Relaxed structures: GeSi6C

In GeSi6C, one Si atom in 24 (next to 1 C) was replaced by P or Sn. All runs used one cell of 32 atoms, in which the atoms and the lattice relaxed.

P substituting for Si (next to 1 C) in GeSi6C (Amm2), 1 in 24, relaxed in r2SCAN:
32
Lattice="0 7.4043 -0.0133 7.3548 -3.6928 -5.1785 -7.3548 -3.6928 -5.1785" pbc="T T T"
Si -0.004 -5.543 -10.341
Si 1.839 -5.304 -8.951
Si 1.839 -2.071 -8.962
Si -1.838 -5.3 -8.944
Si -1.833 -2.068 -8.937
C -1.836 -3.691 -7.782
C 1.839 -3.688 -7.789
Ge -1.814 0.029 -7.821
Ge 1.839 0.016 -7.838
Si -3.644 -3.684 -6.699
Si 0.029 -3.689 -6.693
Si 3.648 -3.689 -6.693
Si -3.66 -0.018 -6.471
Si 0.023 0.002 -6.443
Si 3.655 0.002 -6.443
Si -0.004 -1.853 -5.164
Si 3.681 -1.853 -5.164
Si -3.673 -1.85 -5.163
Si -3.677 1.848 -5.202
Si 0.016 1.857 -5.152
Si 3.661 1.857 -5.152
Si -1.839 -1.607 -3.765
Si 1.839 -1.597 -3.795
Si -1.844 1.625 -3.759
P 1.839 1.66 -3.778
C -1.842 0.002 -2.604
C 1.839 0.037 -2.637
Ge -1.864 3.721 -2.643
Ge 1.839 3.731 -2.637
Si -0.034 0.008 -1.521
Si -0.018 3.674 -1.292
Si 0 5.541 -0.023

P substituting for Si (next to 1 C) in GeSi6C (Amm2), 1 in 24, relaxed in PBEsol:
32
Lattice="0 7.3963 -0.011 7.319 -3.6904 -5.1599 -7.319 -3.6904 -5.1599" pbc="T T T"
Si -0.003 -5.553 -10.302
Si -1.827 -5.285 -8.903
Si 1.83 -5.29 -8.91
Si -1.818 -2.076 -8.9
Si 1.83 -2.082 -8.924
C 1.83 -3.686 -7.751
Ge -1.799 0.028 -7.803
Ge 1.83 0.013 -7.822
C -1.82 -3.688 -7.744
Si -3.632 -3.68 -6.694
Si 0.026 -3.689 -6.682
Si 3.633 -3.689 -6.682
Si -3.639 -0.026 -6.441
Si 0.026 -0.003 -6.407
Si 3.634 -0.003 -6.407
Si -3.663 1.853 -5.19
Si -3.656 -1.863 -5.142
Si -0.005 -1.866 -5.143
Si 3.665 -1.866 -5.143
Si 0.014 1.859 -5.129
Si 3.645 1.859 -5.129
Si 1.83 -1.581 -3.774
P 1.83 1.651 -3.755
Si -1.832 -1.595 -3.744
Si -1.842 1.614 -3.74
C -1.84 0.003 -2.584
C 1.83 0.05 -2.626
Ge -1.861 3.718 -2.643
Ge 1.83 3.727 -2.633
Si -0.028 0.011 -1.534
Si -0.021 3.665 -1.281
Si 0.003 5.543 -0.03

Sn substituting for Si (next to 1 C) in GeSi6C (Amm2), 1 in 24, relaxed in r2SCAN:
32
Lattice="0 7.4577 -0.0133 7.3821 -3.7196 -5.2477 -7.3821 -3.7196 -5.2477" pbc="T T T"
Si 0.004 -5.577 -10.478
Si -0.009 -1.856 -10.442
Si -1.851 -5.349 -9.069
Si 1.846 -5.343 -9.062
Si -1.854 -2.084 -9.069
Si 1.846 -2.088 -9.065
C -1.876 -3.708 -7.917
C 1.846 -3.712 -7.912
Ge -1.877 0.004 -7.949
Ge 1.846 0.014 -7.94
Si -0.04 -3.691 -6.811
Si 3.731 -3.691 -6.811
Si -3.717 -3.752 -6.74
Si -0.018 -0.018 -6.585
Si 3.709 -0.018 -6.585
Si -3.662 0.02 -6.494
Si -0.15 1.881 -5.388
Si 3.841 1.881 -5.388
Si -3.695 -1.857 -5.23
Si 0.005 -1.842 -5.233
Si 3.686 -1.842 -5.233
Si -3.682 1.864 -5.195
Sn 1.846 1.703 -3.872
Si -1.84 -1.63 -3.822
Si 1.846 -1.628 -3.786
Si -1.837 1.635 -3.821
C -1.815 0.011 -2.67
Ge -1.814 3.723 -2.701
Ge 1.846 3.865 -2.561
C 1.846 -0.118 -2.534
Si 0.026 -0.033 -1.492
Si -0.029 3.74 -1.247

Sn substituting for Si (next to 1 C) in GeSi6C (Amm2), 1 in 24, relaxed in PBEsol:
32
Lattice="0 7.4533 -0.0193 7.3439 -3.7131 -5.222 -7.3439 -3.7131 -5.222" pbc="T T T"
Si 0.003 -5.576 -10.427
Si -0.012 -1.834 -10.393
Si -1.843 -5.326 -9.018
Si 1.836 -5.32 -9.012
Si -1.85 -2.089 -9.018
Si 1.836 -2.094 -9.018
C -1.874 -3.699 -7.866
C 1.836 -3.702 -7.862
Ge -1.87 0.013 -7.931
Ge 1.836 0.021 -7.925
Si -0.038 -3.68 -6.796
Si 3.71 -3.68 -6.796
Si -3.692 -3.745 -6.722
Si -0.017 -0.021 -6.555
Si 3.689 -0.021 -6.555
Si -3.637 0.023 -6.455
Si -0.156 1.892 -5.377
Si 3.828 1.892 -5.377
Si -3.675 -1.863 -5.205
Si 0.006 -1.848 -5.209
Si 3.666 -1.848 -5.209
Si -3.66 1.879 -5.171
Sn 1.836 1.697 -3.855
Si -1.829 -1.612 -3.796
Si 1.836 -1.612 -3.763
Si -1.822 1.624 -3.796
Ge -1.802 3.726 -2.709
C -1.798 0.014 -2.644
Ge 1.836 3.87 -2.556
C 1.836 -0.112 -2.514
Si 0.02 -0.032 -1.5
Si -0.035 3.736 -1.233
